Relaxed structures: NiO

Films of NiO with (101) faces were cut to different thicknesses. Each has the bulk's composition, and bare surfaces. The in-plane lattice was held at the bulk's, and all atoms relaxed.

NiO (P42/mmc), relaxed in RPBE (SIESTA):
{"group": "P4_2/mmc", "cell": {"a": 2.863, "c": 5.1}, "sites": [["Ni", "2c", 0, 0.5, 0], ["O", "2f", 0.5, 0.5, 0.25]]}

The (101) surface of NiO (P42/mmc), 4.9 Å film, relaxed in PBEsol (Quantum ESPRESSO):
8
Lattice="5.6849 0 0 0 2.7816 0 0 0 16.6397" pbc="T T F"
O 0.353 1.391 6.568
Ni 1.414 0 7.131
Ni 4.402 1.391 7.198
O 2.584 1.391 7.561
O 4.702 1.391 9.079
Ni 2.884 1.391 9.441
Ni 0.187 0 9.508
O 1.248 1.391 10.072

The (101) surface of NiO (P42/mmc), 4.9 Å film, relaxed in RPBE (SIESTA):
8
Lattice="5.8481 0 0 0 2.8623 0 0 0 16.6397" pbc="T T F"
O 0.356 1.431 6.529
Ni 1.45 0 7.093
Ni 4.536 1.431 7.187
O 2.663 1.431 7.512
O 4.832 1.431 9.128
Ni 0.197 0 9.546
Ni 2.959 1.431 9.452
O 1.291 1.431 10.111

The (101) surface of NiO (P42/mmc), 7.3 Å film, relaxed in PBEsol (Quantum ESPRESSO):
12
Lattice="5.6849 0 0 0 2.7816 0 0 0 19.0662" pbc="T T F"
O 0.402 1.391 6.547
Ni 1.463 0 7.125
Ni 4.425 1.391 7.15
O 2.605 1.391 7.662
O 4.71 1.391 8.991
Ni 0.12 0 9.533
Ni 2.962 1.391 9.533
O 1.215 1.391 10.075
O 3.32 1.391 11.405
Ni 4.462 0 11.941
Ni 1.5 1.391 11.916
O 5.523 1.391 12.519

The (101) surface of NiO (P42/mmc), 7.3 Å film, relaxed in RPBE (SIESTA):
12
Lattice="5.8481 0 0 0 2.8623 0 0 0 19.0662" pbc="T T F"
O 0.409 1.431 6.477
Ni 1.501 0 7.064
Ni 4.557 1.431 7.094
O 2.685 1.431 7.6
O 4.844 1.431 8.99
Ni 0.123 0 9.533
Ni 3.047 1.431 9.533
O 1.251 1.431 10.076
O 3.41 1.431 11.466
Ni 4.594 0 12.002
Ni 1.538 1.431 11.973
O 5.686 1.431 12.589

The (101) surface of NiO (P42/mmc), 9.7 Å film, relaxed in PBEsol (Quantum ESPRESSO):
16
Lattice="5.6849 0 0 0 2.7816 0 0 0 21.4927" pbc="T T F"
O 0.404 1.391 6.546
Ni 1.459 0 7.132
Ni 4.428 1.391 7.148
O 2.606 1.391 7.659
O 4.733 1.391 8.984
Ni 0.151 0 9.523
Ni 2.968 1.391 9.517
O 1.222 1.391 10.136
O 3.342 1.391 11.357
Ni 4.413 0 11.97
Ni 1.595 1.391 11.976
O 5.516 1.391 12.508
O 1.958 1.391 13.833
Ni 0.135 1.391 14.345
Ni 3.105 0 14.36
O 4.16 1.391 14.946

The (101) surface of NiO (P42/mmc), 9.7 Å film, relaxed in RPBE (SIESTA):
16
Lattice="5.8481 0 0 0 2.8623 0 0 0 21.4927" pbc="T T F"
O 0.401 1.431 6.447
Ni 1.488 0 7.041
Ni 4.551 1.431 7.06
O 2.676 1.431 7.568
O 4.863 1.431 8.951
Ni 0.152 0 9.498
Ni 3.048 1.431 9.483
O 1.257 1.431 10.119
O 3.438 1.431 11.374
Ni 4.543 0 11.995
Ni 1.646 1.431 12.01
O 5.679 1.431 12.542
O 2.018 1.431 13.925
Ni 0.144 1.431 14.432
Ni 3.207 0 14.451
O 4.294 1.431 15.045

The (101) surface of NiO (P42/mmc), 12.1 Å film, relaxed in PBEsol (Quantum ESPRESSO):
20
Lattice="5.6849 0 0 0 2.7816 0 0 0 23.9192" pbc="T T F"
O 0.4 1.391 6.545
Ni 1.457 0 7.131
Ni 4.426 1.391 7.148
O 2.603 1.391 7.659
O 4.732 1.391 8.983
Ni 0.147 0 9.528
Ni 2.971 1.391 9.514
O 1.223 1.391 10.134
O 3.364 1.391 11.348
Ni 4.444 0 11.96
Ni 1.601 1.391 11.96
O 5.524 1.391 12.571
O 1.98 1.391 13.786
Ni 3.056 0 14.391
Ni 0.232 1.391 14.406
O 4.156 1.391 14.936
O 0.6 1.391 16.261
Ni 1.746 0 16.788
Ni 4.461 1.391 16.771
O 2.802 1.391 17.374

The (101) surface of NiO (P42/mmc), 12.1 Å film, relaxed in RPBE (SIESTA):
20
Lattice="5.8481 0 0 0 2.8623 0 0 0 23.9192" pbc="T T F"
O 0.402 1.431 6.414
Ni 1.488 0 7.008
Ni 4.551 1.431 7.025
O 2.676 1.431 7.535
O 4.864 1.431 8.916
Ni 3.052 1.431 9.448
Ni 0.147 0 9.472
O 1.257 1.431 10.084
O 3.458 1.431 11.336
Ni 4.571 0 11.96
Ni 1.647 1.431 11.96
O 5.684 1.431 12.583
O 2.038 1.431 13.835
Ni 3.147 0 14.447
Ni 0.242 1.431 14.471
O 4.279 1.431 15.003
O 0.618 1.431 16.384
Ni 1.806 0 16.911
Ni 4.591 1.431 16.894
O 2.893 1.431 17.506
